Computed properties of Ta2NbIrNi2 (I4mm)

This crystal was derived from Nb3IrPt2 (P4/mmm) by replacing Pt by Ni, then replacing 66.7% of the Nb by Ta in an ordered pattern.

We optimised the atoms and lattice with plane-wave r2SCAN, keeping the symmetry. For comparison we relaxed it with the hybrid HSE06, PBEsol and the hybrid HISS.

Computing times, on virtual CPUs of a shared AMD EPYC server
Method | k-points | One run
r2SCAN | 8×8×8 | 2.9 min on 1 CPU
PBEsol | 8×8×8 | 1.7 min on 1 CPU
r2SCAN (second run) | 8×8×8 | 1.8 min on 1 CPU
HSE06 | 8×8×8 | 1.9 min on 16 CPUs
HISS | 8×8×8 | 1.9 min on 16 CPUs
One run is the wall time to compute the 12-atom cell from scratch, at fixed geometry with those k-points, plus any analysis of its bands, orbitals and charges, which differs between methods.

The properties listed below are for a state with no moment on Ni. HSE06 tends to make a metal's bands too wide and its moments too large, so a GGA is often nearer to measurement. HISS tends to make a metal's bands too wide and its moments too large, so a GGA is often nearer to measurement. HISS is a doubly range-separated hybrid on PBE, with exact exchange only at middle range. The density of states is a broadened average over interpolated bands, and can be 20% or more from the value at the Fermi level itself.

Formation energy (eV/atom): r2SCAN gives −0.274, HSE06 gives −0.260, PBEsol gives −0.287
Volume per atom (Å³): r2SCAN gives 14.71, HSE06 gives 14.65, PBEsol gives 14.49, HISS gives 14.55
Bulk modulus (GPa): PBEsol gives 239
Density of states within 0.4 eV of E_F (states/eV per atom): r2SCAN gives 0.89, HSE06 gives 0.68, PBEsol gives 0.91, HISS gives 0.64
Shear modulus (GPa): PBEsol gives 77
Debye temperature from elasticity (K): PBEsol gives 316

It has no band gap in r2SCAN, and the states at the Fermi level are mainly Ta d and Ni d. It has none in HSE06 or HISS either. The machine-learned potential SevenNet-l3i5 has no result, as it relaxes the crystal to another structure.

At 0 K, r2SCAN finds no imaginary vibration at the zone centre.

Tetragonal, I4mm (No. 107), with a = 3.969 Å, c = 22.413 Å
Ta 2a (0, 0, 0.0010), 2a (0, 0, 0.1629), 2a (0, 0, 0.6629), 2a (0, 0, 0.3355)
Nb 2a (0, 0, 0.4993), 2a (0, 0, 0.8381)
Ir 4b (0, 1/2, 0.2493)
Ni 4b (0, 1/2, 0.0814), 4b (0, 1/2, 0.4194)